Relaxed structures: SrPbHf2O6

In SrPbHf2O6, one Hf atom in 6 was replaced by Nb or Bi. All runs used one cell of 30 atoms, in which the atoms and the lattice relaxed.

SrPbHf2O6 (Amm2), relaxed in HSE06:
{"group": "Amm2", "cell": {"a": 4.138, "b": 8.216, "c": 8.241}, "sites": [["Hf", "4e", 0.5, 0.2477, 0.7539], ["O", "2b", 0.5, 0, 0.3086], ["O", "2b", 0.5, 0, 0.7412], ["O", "4d", 0, 0.231, 0.274], ["O", "4e", 0.5, 0.2058, 0.013], ["Pb", "2a", 0, 0, 0.4685], ["Sr", "2a", 0, 0, 0.9919]]}

SrPbHf2O6 (Amm2), relaxed in r2SCAN:
{"group": "Amm2", "cell": {"a": 4.14, "b": 8.211, "c": 8.226}, "sites": [["Hf", "4e", 0.5, 0.2479, 0.7538], ["O", "2b", 0.5, 0, 0.3089], ["O", "2b", 0.5, 0, 0.7391], ["O", "4d", 0, 0.2317, 0.2734], ["O", "4e", 0.5, 0.2048, 0.0126], ["Pb", "2a", 0, 0, 0.4714], ["Sr", "2a", 0, 0, 0.993]]}

SrPbHf2O6 (Amm2), relaxed in PBEsol0:
{"group": "Amm2", "cell": {"a": 4.108, "b": 8.144, "c": 8.161}, "sites": [["Hf", "4e", 0.5, 0.2482, 0.7538], ["O", "2b", 0.5, 0, 0.3113], ["O", "2b", 0.5, 0, 0.7387], ["O", "4d", 0, 0.2299, 0.2741], ["O", "4e", 0.5, 0.2034, 0.0122], ["Pb", "2a", 0, 0, 0.4705], ["Sr", "2a", 0, 0, 0.9915]]}

Nb substituting for Hf in SrPbHf2O6 (Amm2), 1 in 6, spin-polarized, relaxed in HSE06:
30
Lattice="4.1335 -4.1043 4.1241 -4.1332 4.0911 4.1105 -4.1348 -8.1969 0.013" pbc="T T T"
O -2.099 -4.093 1.999
Hf -2.07 -6.134 2.094
Hf -2.056 -2.059 2.1
O -4.133 -1.865 2.225
O -4.133 -6.267 2.302
O -0.005 -6.252 2.33
O 0.016 -1.948 2.321
O -2.067 -8.211 2.542
O -2.04 0.013 2.552
Pb -4.142 0.01 3.837
Pb -4.12 -8.179 3.873
Pb -0.003 -8.204 3.892
Sr -4.147 -4.127 3.953
Sr -0.017 -4.123 4.059
O -6.221 -5.835 4.199
O -2.093 -5.796 4.236
O 2.112 -5.789 4.247
O -6.186 -2.418 4.228
O -2.101 -2.409 4.234
O 2.082 -2.37 4.3
O -2.063 -8.21 6.147
Hf -2.074 -6.187 6.211
Nb 2.077 -2.08 6.163
Hf -2.074 -2.048 6.215
O -2.037 -0.001 6.164
Hf -2.07 2.025 6.156
O -4.151 -6.034 6.413
O -0.001 -2.226 6.371
O -2.096 -4.109 6.681
Sr -4.104 -8.236 8.062

Nb substituting for Hf in SrPbHf2O6 (Amm2), 1 in 6, spin-polarized, relaxed in PBEsol:
30
Lattice="4.1261 -4.0821 4.0898 -4.1274 4.06 4.0691 -4.1278 -8.1432 0.0226" pbc="T T T"
O -2.102 -4.067 1.912
Nb -2.057 2.006 2.037
Hf -2.069 -6.108 2.08
Hf -2.052 -2.038 2.088
O -4.126 -1.881 2.203
O -4.139 -6.215 2.252
O -0.005 -6.196 2.302
O 0.012 -1.955 2.289
O -2.068 -8.156 2.57
O -2.043 0.029 2.553
Pb -0.009 -8.15 3.931
Pb -4.097 -8.144 3.921
Sr -4.138 -4.101 3.917
Pb -4.146 -0.01 3.876
Sr -0.006 -4.092 4.033
O -6.205 -5.752 4.157
O -2.097 -5.716 4.192
O 2.108 -5.705 4.207
O -6.167 -2.462 4.179
O -2.095 -2.437 4.19
O 2.07 -2.382 4.242
O -2.074 -8.183 6.023
O -2.021 -0.011 6.048
Hf -2.065 2.014 6.104
Hf -2.075 -6.145 6.158
Hf -2.067 -2.055 6.168
O 0.01 -2.208 6.301
O -4.142 -6.019 6.358
O -2.088 -4.096 6.666
Sr -4.109 -8.177 8.006

Nb substituting for Hf in SrPbHf2O6 (Amm2), 1 in 6, spin-polarized, relaxed in r2SCAN:
30
Lattice="4.1379 -4.1038 4.1169 -4.1376 4.0884 4.1011 -4.1389 -8.1933 0.0152" pbc="T T T"
O -2.098 -4.092 1.976
Hf -2.072 -6.135 2.091
Hf -2.059 -2.058 2.097
O -4.137 -1.876 2.226
O -4.136 -6.266 2.289
O -0.005 -6.251 2.312
O 0.015 -1.948 2.302
O -2.068 -8.208 2.546
O -2.044 0.013 2.552
Pb -4.121 -8.182 3.89
Pb -0.004 -8.2 3.908
Pb -4.151 0.004 3.855
Sr -4.149 -4.121 3.964
Sr -0.014 -4.119 4.057
O -6.223 -5.819 4.189
O -2.09 -5.784 4.226
O 2.106 -5.777 4.238
O -6.195 -2.43 4.216
O -2.095 -2.418 4.224
O 2.08 -2.377 4.278
O -2.067 -8.208 6.11
O -2.041 -0.003 6.133
Hf -2.071 2.024 6.143
Hf -2.076 -6.183 6.199
Hf -2.075 -2.051 6.203
Nb 2.077 -2.079 6.154
O -4.154 -6.036 6.393
O -0.002 -2.222 6.36
O -2.095 -4.11 6.675
Sr -4.114 -8.23 8.068

Nb substituting for Hf in SrPbHf2O6 (Amm2), 1 in 6, spin-polarized, relaxed in PBEsol0:
30
Lattice="4.1038 -4.0683 4.0822 -4.1033 4.0542 4.0675 -4.1056 -8.1246 0.0139" pbc="T T T"
O -2.095 -4.056 1.95
Nb -2.042 2.001 2.022
Hf -2.056 -6.083 2.074
Hf -2.04 -2.039 2.08
O -4.103 -1.83 2.196
O -4.105 -6.217 2.281
O -0.006 -6.198 2.312
O 0.015 -1.931 2.306
O -2.055 -8.138 2.535
O -2.02 0.015 2.543
Pb -4.118 0.005 3.813
Pb -4.087 -8.112 3.854
Pb -0.006 -8.139 3.872
Sr -4.12 -4.096 3.911
Sr -0.013 -4.085 4.028
O -6.184 -5.768 4.146
O -2.079 -5.721 4.186
O 2.106 -5.718 4.198
O -6.138 -2.416 4.176
O -2.093 -2.41 4.184
O 2.073 -2.359 4.241
O -2.048 -8.139 6.061
Hf -2.059 -6.131 6.145
O -2.01 -0.004 6.081
Hf -2.056 2.008 6.095
Hf -2.062 -2.037 6.152
O -4.12 -5.969 6.342
O 0.001 -2.223 6.296
O -2.081 -4.075 6.638
Sr -4.078 -8.161 7.977

Bi substituting for Hf in SrPbHf2O6 (Amm2), 1 in 6, spin-polarized, relaxed in HSE06:
30
Lattice="4.1479 -4.1109 4.1261 -4.1609 4.1371 4.1656 -4.1876 -8.2817 -0.0195" pbc="T T T"
Sr -0.024 -0.011 0.02
O -2.218 -4.123 2.039
O -4.113 -6.643 2.126
Bi -6.268 -6.171 2.088
Hf -2.084 -6.184 2.097
Hf -2.106 -2.083 2.088
Hf 2.104 -2.099 2.104
O -0.014 -1.831 2.197
O -0.043 -6.23 2.358
O -1.956 -8.294 2.525
O -2.087 -0.028 2.685
Pb -0.012 -0.031 3.838
Pb -0.02 -8.215 3.894
Pb -4.186 -0.037 3.883
Sr -0.075 -4.183 4.107
Sr -4.177 -4.069 4.053
O -2.212 -5.847 4.235
O 2.04 -5.794 4.236
O 1.967 -2.579 4.161
O -2.147 -2.397 4.244
O -6.181 -5.755 4.283
O -6.131 -2.349 4.264
O -2.157 0.018 6.036
O -1.728 -8.149 6.121
Hf -2.137 -6.164 6.241
Hf -2.146 -2 6.243
O -0.024 -5.846 6.299
O -4.179 -6.271 6.514
O -0.111 -2.229 6.491
O -2.234 -4.1 6.61

Bi substituting for Hf in SrPbHf2O6 (Amm2), 1 in 6, spin-polarized, relaxed in PBEsol:
30
Lattice="4.1385 -4.0869 4.0974 -4.1547 4.1123 4.1392 -4.1864 -8.2396 -0.0172" pbc="T T T"
Sr -0.032 -0.035 0.046
O -2.229 -4.108 1.995
O -4.107 -6.637 2.096
Hf -2.09 -6.175 2.082
Bi -6.267 -6.135 2.082
Hf -2.107 -2.067 2.072
Hf 2.103 -2.082 2.092
O -0.02 -1.803 2.133
O -4.166 -1.755 2.174
O -0.049 -6.188 2.32
O -1.957 -8.255 2.543
O -2.109 -0.036 2.705
Pb -0.018 -8.159 3.935
Pb -4.192 -0.037 3.921
Pb -0.016 -0.044 3.852
Sr -4.156 -4.031 4.01
Sr -0.095 -4.189 4.064
O 1.927 -2.583 4.112
O -2.22 -5.799 4.198
O 1.992 -5.734 4.199
O -6.135 -2.375 4.227
O -2.098 -2.414 4.209
O -6.14 -5.68 4.262
O -2.221 0.022 5.928
O -1.636 -8.097 6.01
Hf -2.147 -6.13 6.205
Hf -2.145 -1.992 6.199
O -4.177 -6.299 6.467
O -0.125 -2.109 6.534
O -2.201 -4.078 6.556

Bi substituting for Hf in SrPbHf2O6 (Amm2), 1 in 6, spin-polarized, relaxed in r2SCAN:
30
Lattice="4.1507 -4.1058 4.1191 -4.1648 4.1329 4.1605 -4.1971 -8.2786 -0.0199" pbc="T T T"
Sr -0.02 -0.018 0.029
O -2.231 -4.122 2.027
O -4.119 -6.646 2.13
Bi -6.279 -6.163 2.08
Hf -2.094 -6.187 2.095
Hf -2.113 -2.082 2.083
Hf 2.107 -2.094 2.1
O -0.018 -1.834 2.183
O -0.049 -6.222 2.333
O -1.962 -8.292 2.526
O -2.092 -0.031 2.692
Pb -0.025 -8.203 3.915
Pb -4.19 -0.034 3.904
Pb -0.023 -0.036 3.856
Sr -0.09 -4.176 4.103
Sr -4.179 -4.067 4.066
O 1.972 -2.601 4.139
O -2.209 -5.841 4.226
O 2.025 -5.786 4.224
O -2.137 -2.4 4.235
O -6.192 -5.737 4.278
O -6.161 -2.36 4.256
O -2.171 0.019 5.997
O -1.685 -8.133 6.092
Hf -2.144 -6.156 6.235
Hf -2.154 -1.999 6.233
O -0.026 -5.843 6.298
O -4.186 -6.285 6.48
O -0.122 -2.211 6.495
O -2.235 -4.097 6.59
